Computed properties of Cr2InTaO6 (R3)

Cr2InTaO6 was modelled from Mn2InTaO6 (R3) by replacing Mn by Cr.

r2SCAN: meta-GGA DFT (our DFT code), gave the structure
PBEsol: plane-wave DFT (our DFT code), relaxed for itself
PET-OMat-S: machine-learned potential, relaxed for itself

Computing times, on virtual CPUs of a shared AMD EPYC server
Method | k-points | One run
r2SCAN (our DFT code) | 7×7×7 | 1.8 min on 1 CPU
r2SCAN (VASP) | 7×7×7 | not given
PBEsol (our DFT code) | 7×7×7 | 93 s on 1 CPU
r2SCAN-L (VASP) | 7×7×7 | not given
r2SCAN (our DFT code, second run) | 7×7×7 | 79 s on 1 CPU
HSE06 (our DFT code) | 7×7×7 | 83 s on 8 CPUs
HISS (our DFT code) | 7×7×7 | 89 s on 8 CPUs
HSE06 (VASP) | 4×4×4 | not given
PET-OMat-S | n/a | under 1 s on 1 CPU
One run is the wall time to compute the 10-atom cell from scratch, at fixed geometry with those k-points, plus any analysis of its bands, orbitals and charges, which differs between methods.

A machine-learned potential finds that this structure, once disturbed, distorts and gains at least 25 meV per atom. r2SCAN tends to overstate a metal's moments. The density of states is a broadened average over interpolated bands, and can be 20% or more from the value at the Fermi level itself. Bulk Cr2InTaO6 was computed with one antiparallel order, which can lower its symmetry. At its relaxed geometry under PBEsol, the parallel order ends about 65 meV per magnetic atom higher, and no other order was tried. A review of the runs doubts the band gap and volume per atom from HSE06 (our DFT code) and HISS (our DFT code), as this method may have relaxed the cell to another structure than the given one.

Property | Method and value
Formation energy (eV/atom) | r2SCAN gives −2.188, PBEsol gives −1.892
Spin moment per atom (μB) | r2SCAN gives 0.20, PBEsol gives 0.20
Volume per atom (Å³) | r2SCAN gives 11.46, PBEsol gives 11.10, PET-OMat-S gives 12.23
Density of states at E_F (states/eV per atom) | r2SCAN gives 0.33, PBEsol gives 0.36

It has no band gap in r2SCAN. PBEsol+DMFT in the program w2dynamics has no result, as it moved more charge than its fixed density allows.

At 0 K, PET-OMat-S finds it unstable, with imaginary vibration at the zone centre (down to 508i cm⁻¹).

The crystal is trigonal (R3). Its primitive cell in POSCAR format:
Cr2InTaO6
1.0
2.6007 1.5015 4.8914
-2.6007 1.5015 4.8914
0 -3.003 4.8914
O Cr In Ta
6 2 1 1
Direct
0.4132 0.6891 0.0802
0.6891 0.0802 0.4132
0.0802 0.4132 0.6891
0.8557 0.5924 0.1993
0.5924 0.1993 0.8557
0.1993 0.8557 0.5924
0.9979 0.9979 0.9979
0.4815 0.4815 0.4815
0.2786 0.2786 0.2786
0.7919 0.7919 0.7919